Relaxed structures: Fe2Pt2Al

In Fe2Pt2Al, a fraction x of the Al atoms was replaced by Ga. Every composition used one cell of 10 atoms with 2 of these sites, and the atoms and the lattice relaxed.

Fe4Pt4AlGa (P2/m), spin-polarized, relaxed in r2SCAN (our DFT code):
{"group": "P2/m", "cell": {"a": 5.721, "b": 3.856, "c": 6.339, "beta": 96.26}, "sites": [["Al", "1h", 0.5, 0.5, 0.5], ["Fe", "2m", 0.3969, 0, 0.8028], ["Fe", "2n", 0.1002, 0.5, 0.6999], ["Ga", "1a", 0, 0, 0], ["Pt", "2m", 0.211, 0, 0.4091], ["Pt", "2n", 0.295, 0.5, 0.0992]]}

Fe2Pt2Ga (C2/m), spin-polarized, relaxed in PBEsol (our DFT code):
{"group": "C2/m", "cell": {"a": 8.387, "b": 3.72, "c": 5.83, "beta": 132.38}, "sites": [["Fe", "4i", 0.1987, 0, 0.5953], ["Ga", "2a", 0, 0, 0], ["Pt", "4i", 0.0892, 0.5, 0.7976]]}

Fe2Pt2Ga (C2/m), spin-polarized, relaxed in r2SCAN (our DFT code):
{"group": "C2/m", "cell": {"a": 8.159, "b": 3.831, "c": 5.774, "beta": 129.37}, "sites": [["Fe", "4i", 0.1992, 0, 0.5978], ["Ga", "2a", 0, 0, 0], ["Pt", "4i", 0.0935, 0.5, 0.8008]]}

Fe2Pt2Ga (C2/m), spin-polarized, relaxed in SCAN+rVV10 (VASP) (doubtful: it relaxed to a cell whose proportions differ from the given one's by over 8%):
{"group": "C2/m", "cell": {"a": 7.971, "b": 3.837, "c": 5.665, "beta": 128.88}, "sites": [["Fe", "4i", 0.1983, 0, 0.597], ["Ga", "2a", 0, 0, 0], ["Pt", "4i", 0.0949, 0.5, 0.801]]}
